Magnetic moments of Li2Co3CuB (Fd-3m)

The starting structure is that of Pd3Cu3B (Fd-3m), with Pd replaced by Co, and the Cu on one of its sites replaced by Li.

VASP relaxed the atoms and the lattice in PBE, with PBE PAW potentials (Li_sv, B, Co, Cu), a 520 eV cutoff, Gaussian smearing of 0.1 eV and 5×5×5 k-points along the computed cell's own vectors. The spins are collinear and spin–orbit coupling is left out, so no moment has an orbital part. An atom's moment is the part within a sphere round it, so the atoms' moments needn't add up to the cell's. In a test, such moments on V to Ni lay typically 0.2 to 0.4 μB from measured ordered moments. In a test, a search of spin orders like the one below ended with antiparallel spins for three in four known antiferromagnets, and with parallel ones for seven in eight ferromagnets.

Computing times, on virtual CPUs of a shared Intel Xeon server
Method | k-points | Work | Runs | Total CPU time
PBE (VASP) | 5×5×5 | 1 cell of 28 atoms, relaxed | 4 | 13 h
A total includes any relaxation, mostly from another method's geometry, and further runs for band edges, spin states, other properties or references, whose cells and meshes can differ.

The PBE formation energy is against the pure elements, each relaxed by the same method, and has no fitted corrections. In a test on known compounds, such values lay typically 0.05 eV per atom from measured enthalpies, and over 0.18 in one case of ten.

The crystal is cubic, Fd-3m (No. 227, origin choice 1), with a = 10.477 Å. These and the sites are of the conventional cell, and the computed one has 28 atoms.

Element | Site | Position | Spin moment in PBE (μB)
Li | 32e | 0.1565, 0.1565, 0.3435 | −0.01
B | 16d | 0.1250, 0.1250, 0.6250 | −0.07
Co | 48f | 0, 0, 0.3044 | 0.93
Cu | 16c | 0.1250, 0.1250, 0.1250 | 0.01

Property | Method and value
Net spin moment of the 28-atom cell | PBE gives 10.17 μB
Formation energy | PBE gives 0.075 eV/atom
Volume | PBE gives 10.27 Å³ per atom

In PBE the state given has parallel spins, and no gap or one of under 0.1 eV. Its spins started with sizes of 2.5 μB on Co. The crystal was first relaxed from a start with parallel spins, and two other patterns of signs were then tried at that geometry. The first state is the one given. The nearest other had antiparallel spins that cancel, and lay 48 meV per atom of Co above it. An order that wasn't tried may lie lower. The relaxation kept the symmetry of the atoms and their starting spins. Any distortions of under 0.02 Å were then averaged out.

As the formation energy is positive, the crystal is unstable against its elements in this method.